Trigonal W2Nb2Se3STe4 from first principles

This crystal was modelled from WMoS2Te2 (P3m1; itself made from MoTe2 by substitution) by replacing Mo by Nb, then replacing 75% of the S by Se in an ordered pattern. Its cell repeats the parent's along one axis only, so it is a superlattice, whose gap and energy can be far from those of a well-mixed alloy.

How was it computed?
The geometry is from rVV10 (420 eV cutoff) under symmetry constraints.

Computing times, on virtual CPUs of a shared Intel Xeon (Granite Rapids) server
Method | k-points | One run
rVV10 | 11×11×1 | 2.7 min on 1 CPU
r2SCAN+rVV10+SOC | 11×11×1 | 13 min on 2 CPUs
One run is the wall time to compute the 12-atom cell from scratch, at fixed geometry with those k-points, plus any analysis of its bands, orbitals and charges, which differs between methods.

The density of states is a broadened average over interpolated bands, and can be 20% or more from the value at the Fermi level itself. The formation energy's elemental references include the S8 molecule. The geometry comes from the rVV10 functional, which tends to make lattice constants too large, by up to about 3%. A review of the runs doubts the density of states, as the average over energy may be far from the value at the Fermi level itself, and can even change the other way.

Where are the atoms?
The crystal is trigonal, P3m1 (No. 156), with a = 3.524 Å, c = 27.181 Å. Its sites are Se 1c (2/3, 1/3, 0.0568), 1c (2/3, 1/3, 0.5527), 1b (1/3, 2/3, 0.9425); S 1b (1/3, 2/3, 0.4403); Nb 1b (1/3, 2/3, 0.1174), 1b (1/3, 2/3, 0.6132); Te 1b (1/3, 2/3, 0.3178), 1b (1/3, 2/3, 0.8140), 1c (2/3, 1/3, 0.1895), 1c (2/3, 1/3, 0.6855); W 1c (2/3, 1/3, 0.3873), 1c (2/3, 1/3, 0.8830).

What does the calculation predict?
Method | Formation energy (eV/atom) | Volume per atom (Å³) | Density of states within 0.4 eV of E_F (states/eV per atom)
rVV10 | −0.405 | 24.36 | 0.46

It has no band gap in rVV10, and the states at the Fermi level are mainly Nb d.